Relaxed structures: Mg3NF3

Biaxial strain was applied to Mg3NF3 in the (111) plane. Positive strain is tensile. The atoms and the rest of the lattice relaxed, so that the only stress is the imposed one.

Mg3NF3 (Pm-3m), relaxed in PBEsol (VASP):
{"group": "Pm-3m", "cell": {"a": 4.21}, "sites": [["F", "3d", 0, 0, 0.5], ["Mg", "3c", 0, 0.5, 0.5], ["N", "1b", 0.5, 0.5, 0.5]]}

Mg3NF3 (Pm-3m), relaxed in LDA (Quantum ESPRESSO):
{"group": "Pm-3m", "cell": {"a": 4.157}, "sites": [["F", "3d", 0, 0, 0.5], ["Mg", "3c", 0, 0.5, 0.5], ["N", "1b", 0.5, 0.5, 0.5]]}

Mg3NF3 (Pm-3m), relaxed in PBE (SIESTA):
{"group": "Pm-3m", "cell": {"a": 4.287}, "sites": [["F", "3d", 0, 0, 0.5], ["Mg", "3c", 0, 0.5, 0.5], ["N", "1b", 0.5, 0.5, 0.5]]}

Mg3NF3 (Pm-3m), -1.2% biaxial strain in the (111) plane, relaxed in PBEsol (VASP):
{"group": "R-3m", "cell": {"a": 5.883, "c": 7.335}, "sites": [["F", "9d", 0, 0.5, 0.5], ["Mg", "9e", 0, 0.5, 0], ["N", "3b", 0, 0, 0.5]]}

Mg3NF3 (Pm-3m), -1.2% biaxial strain in the (111) plane, relaxed in LDA (Quantum ESPRESSO):
{"group": "R-3m", "cell": {"a": 5.809, "c": 7.244}, "sites": [["F", "9d", 0, 0.5, 0.5], ["Mg", "9e", 0, 0.5, 0], ["N", "3b", 0, 0, 0.5]]}

Mg3NF3 (Pm-3m), -1.2% biaxial strain in the (111) plane, relaxed in PBE (SIESTA):
{"group": "R-3m", "cell": {"a": 5.991, "c": 7.46}, "sites": [["F", "9d", 0, 0.5, 0.5], ["Mg", "9e", 0, 0.5, 0], ["N", "3b", 0, 0, 0.5]]}

Mg3NF3 (Pm-3m), +1.2% biaxial strain in the (111) plane, relaxed in PBEsol (VASP):
{"group": "R-3m", "cell": {"a": 6.026, "c": 7.251}, "sites": [["F", "9d", 0, 0.5, 0.5], ["Mg", "9e", 0, 0.5, 0], ["N", "3b", 0, 0, 0.5]]}

Mg3NF3 (Pm-3m), +1.2% biaxial strain in the (111) plane, relaxed in LDA (Quantum ESPRESSO):
{"group": "R-3m", "cell": {"a": 5.95, "c": 7.156}, "sites": [["F", "9d", 0, 0.5, 0.5], ["Mg", "9e", 0, 0.5, 0], ["N", "3b", 0, 0, 0.5]]}

Mg3NF3 (Pm-3m), +1.2% biaxial strain in the (111) plane, relaxed in PBE (SIESTA):
{"group": "R-3m", "cell": {"a": 6.136, "c": 7.389}, "sites": [["F", "9d", 0, 0.5, 0.5], ["Mg", "9e", 0, 0.5, 0], ["N", "3b", 0, 0, 0.5]]}

Mg3NF3 (Pm-3m), +2.4% biaxial strain in the (111) plane, relaxed in PBEsol (VASP):
{"group": "R-3m", "cell": {"a": 6.097, "c": 7.21}, "sites": [["F", "9d", 0, 0.5, 0.5], ["Mg", "9e", 0, 0.5, 0], ["N", "3b", 0, 0, 0.5]]}

Mg3NF3 (Pm-3m), +2.4% biaxial strain in the (111) plane, relaxed in LDA (Quantum ESPRESSO):
{"group": "R-3m", "cell": {"a": 6.02, "c": 7.113}, "sites": [["F", "9d", 0, 0.5, 0.5], ["Mg", "9e", 0, 0.5, 0], ["N", "3b", 0, 0, 0.5]]}

Mg3NF3 (Pm-3m), +2.4% biaxial strain in the (111) plane, relaxed in PBE (SIESTA):
{"group": "R-3m", "cell": {"a": 6.209, "c": 7.347}, "sites": [["F", "9d", 0, 0.5, 0.5], ["Mg", "9e", 0, 0.5, 0], ["N", "3b", 0, 0, 0.5]]}

Mg3NF3 (Pm-3m), +2.4% biaxial strain in the (111) plane, other dimensions held, relaxed in PBEsol (VASP):
{"group": "R-3m", "cell": {"a": 6.097, "c": 7.293}, "sites": [["F", "9d", 0, 0.5, 0.5], ["Mg", "9e", 0, 0.5, 0], ["N", "3b", 0, 0, 0.5]]}

Mg3NF3 (Pm-3m), +2.4% biaxial strain in the (111) plane, other dimensions held, relaxed in LDA (Quantum ESPRESSO):
{"group": "R-3m", "cell": {"a": 6.02, "c": 7.2}, "sites": [["F", "9d", 0, 0.5, 0.5], ["Mg", "9e", 0, 0.5, 0], ["N", "3b", 0, 0, 0.5]]}

Mg3NF3 (Pm-3m), +2.4% biaxial strain in the (111) plane, other dimensions held, relaxed in PBE (SIESTA):
{"group": "R-3m", "cell": {"a": 6.209, "c": 7.426}, "sites": [["F", "9d", 0, 0.5, 0.5], ["Mg", "9e", 0, 0.5, 0], ["N", "3b", 0, 0, 0.5]]}
